Relaxed structures: Ge

The crystal structure of Ge was changed from Pm-3m to P63/mmc or diamond. The composition was held, and the atoms and the lattice relaxed within each structure's symmetry.

Ge (Pm-3m), relaxed in LDA (VASP):
{"group": "Pm-3m", "cell": {"a": 2.657}, "sites": [["Ge", "1a", 0, 0, 0]]}
